Relaxed structures: Co2Ni2GeSi

In Co2Ni2GeSi, every Ni atom was replaced by Ru or Pd. Each began in the structure of Co2Ni2GeSi, and the atoms and the lattice relaxed within its symmetry.

Co2Ni2GeSi (P4mm), spin-polarized, relaxed in LDA (VASP) (doubtful):
{"group": "P4mm", "cell": {"a": 3.358, "c": 5.886}, "sites": [["Co", "1a", 0, 0, 0.3358], ["Co", "1b", 0.5, 0.5, 0.6324], ["Ge", "1a", 0, 0, 0.719], ["Ni", "2c", 0, 0.5, 0.9995], ["Si", "1b", 0.5, 0.5, 0.2607]]}

Co2Ni2GeSi (P4mm), spin-polarized, relaxed in TM (VASP) (doubtful):
{"group": "P4mm", "cell": {"a": 3.386, "c": 5.96}, "sites": [["Co", "1a", 0, 0, 0.3357], ["Co", "1b", 0.5, 0.5, 0.6304], ["Ge", "1a", 0, 0, 0.7211], ["Ni", "2c", 0, 0.5, 0.0002], ["Si", "1b", 0.5, 0.5, 0.2594]]}

Co2Ni2GeSi (P4mm), spin-polarized, relaxed in HSE06 (our DFT code) (doubtful):
{"group": "P4mm", "cell": {"a": 3.485, "c": 6.013}, "sites": [["Co", "1a", 0, 0, 0.3282], ["Co", "1b", 0.5, 0.5, 0.6436], ["Ge", "1a", 0, 0, 0.7271], ["Ni", "2c", 0, 0.5, 0.9988], ["Si", "1b", 0.5, 0.5, 0.2503]]}

Co2Ni2GeSi (P4mm), spin-polarized, relaxed in HISS (our DFT code) (doubtful):
{"group": "P4mm", "cell": {"a": 3.495, "c": 6.044}, "sites": [["Co", "1a", 0, 0, 0.3271], ["Co", "1b", 0.5, 0.5, 0.6463], ["Ge", "1a", 0, 0, 0.7329], ["Ni", "2c", 0, 0.5, 0.9986], ["Si", "1b", 0.5, 0.5, 0.2434]]}

Co2Ru2GeSi (P4mm), spin-polarized, unstable to distortion according to a learned potential, relaxed in r2SCAN (our DFT code) (doubtful):
{"group": "P4mm", "cell": {"a": 3.756, "c": 5.864}, "sites": [["Co", "1a", 0, 0, 0.3111], ["Co", "1b", 0.5, 0.5, 0.6645], ["Ge", "1a", 0, 0, 0.7065], ["Ru", "2c", 0, 0.5, 0.9977], ["Si", "1b", 0.5, 0.5, 0.2693]]}

Co2Ru2GeSi (P4mm), spin-polarized, unstable to distortion according to a learned potential, relaxed in TM (VASP) (doubtful):
{"group": "P4mm", "cell": {"a": 3.701, "c": 5.872}, "sites": [["Co", "1a", 0, 0, 0.3059], ["Co", "1b", 0.5, 0.5, 0.6697], ["Ge", "1a", 0, 0, 0.6968], ["Ru", "2c", 0, 0.5, 0.9975], ["Si", "1b", 0.5, 0.5, 0.2795]]}

Co2Pd2GeSi (P4mm), spin-polarized, unstable to distortion according to a learned potential, relaxed in LDA (VASP) (doubtful):
{"group": "P4mm", "cell": {"a": 3.624, "c": 5.975}, "sites": [["Co", "1a", 0, 0, 0.3349], ["Co", "1b", 0.5, 0.5, 0.6356], ["Ge", "1a", 0, 0, 0.7029], ["Pd", "2c", 0, 0.5, 0.9991], ["Si", "1b", 0.5, 0.5, 0.2752]]}

Co2Pd2GeSi (P4mm), spin-polarized, unstable to distortion according to a learned potential, relaxed in r2SCAN (our DFT code) (doubtful):
{"group": "P4mm", "cell": {"a": 3.72, "c": 6.065}, "sites": [["Co", "1a", 0, 0, 0.338], ["Co", "1b", 0.5, 0.5, 0.6293], ["Ge", "1a", 0, 0, 0.7113], ["Pd", "2c", 0, 0.5, 0.001], ["Si", "1b", 0.5, 0.5, 0.2663]]}

Co2Pd2GeSi (P4mm), spin-polarized, unstable to distortion according to a learned potential, relaxed in TM (VASP):
{"group": "P4mm", "cell": {"a": 3.652, "c": 6.109}, "sites": [["Co", "1a", 0, 0, 0.3385], ["Co", "1b", 0.5, 0.5, 0.6284], ["Ge", "1a", 0, 0, 0.7086], ["Pd", "2c", 0, 0.5, 0.0007], ["Si", "1b", 0.5, 0.5, 0.2699]]}

Co2Pd2GeSi (P4mm), spin-polarized, unstable to distortion according to a learned potential, relaxed in HSE06 (our DFT code) (doubtful):
{"group": "P4mm", "cell": {"a": 3.768, "c": 6.186}, "sites": [["Co", "1a", 0, 0, 0.3304], ["Co", "1b", 0.5, 0.5, 0.642], ["Ge", "1a", 0, 0, 0.714], ["Pd", "2c", 0, 0.5, 0.9995], ["Si", "1b", 0.5, 0.5, 0.2615]]}

Co2Pd2GeSi (P4mm), spin-polarized, unstable to distortion according to a learned potential, relaxed in HISS (our DFT code) (doubtful):
{"group": "P4mm", "cell": {"a": 3.77, "c": 6.239}, "sites": [["Co", "1a", 0, 0, 0.3297], ["Co", "1b", 0.5, 0.5, 0.6448], ["Ge", "1a", 0, 0, 0.7182], ["Pd", "2c", 0, 0.5, 0.9993], ["Si", "1b", 0.5, 0.5, 0.2556]]}

Co2Ru2GeSi (P4mm), held on the lattice of Co2Ni2GeSi, relaxed in PBEsol (our DFT code):
{"group": "P4mm", "cell": {"a": 3.387, "c": 5.923}, "sites": [["Co", "1a", 0, 0, 0.3038], ["Co", "1b", 0.5, 0.5, 0.6722], ["Ge", "1a", 0, 0, 0.6749], ["Ru", "2c", 0, 0.5, 0.9962], ["Si", "1b", 0.5, 0.5, 0.3036]]}

Co2Ru2GeSi (P4mm), held on the lattice of Co2Ni2GeSi, relaxed in r2SCAN (our DFT code):
{"group": "P4mm", "cell": {"a": 3.42, "c": 5.929}, "sites": [["Co", "1a", 0, 0, 0.3095], ["Co", "1b", 0.5, 0.5, 0.6646], ["Ge", "1a", 0, 0, 0.6811], ["Ru", "2c", 0, 0.5, 0.9971], ["Si", "1b", 0.5, 0.5, 0.2975]]}

Co2Ru2GeSi (P4mm), held on the lattice of Co2Ni2GeSi, relaxed in TM (VASP):
{"group": "P4mm", "cell": {"a": 3.386, "c": 5.962}, "sites": [["Co", "1a", 0, 0, 0.3084], ["Co", "1b", 0.5, 0.5, 0.6669], ["Ge", "1a", 0, 0, 0.6776], ["Ru", "2c", 0, 0.5, 0.9964], ["Si", "1b", 0.5, 0.5, 0.3011]]}

Co2Ru2GeSi (P4mm), held on the lattice of Co2Ni2GeSi, relaxed in HISS (our DFT code):
{"group": "P4mm", "cell": {"a": 3.496, "c": 6.044}, "sites": [["Co", "1a", 0, 0, 0.3236], ["Co", "1b", 0.5, 0.5, 0.6319], ["Ge", "1a", 0, 0, 0.697], ["Ru", "2c", 0, 0.5, 0.0073], ["Si", "1b", 0.5, 0.5, 0.2797]]}
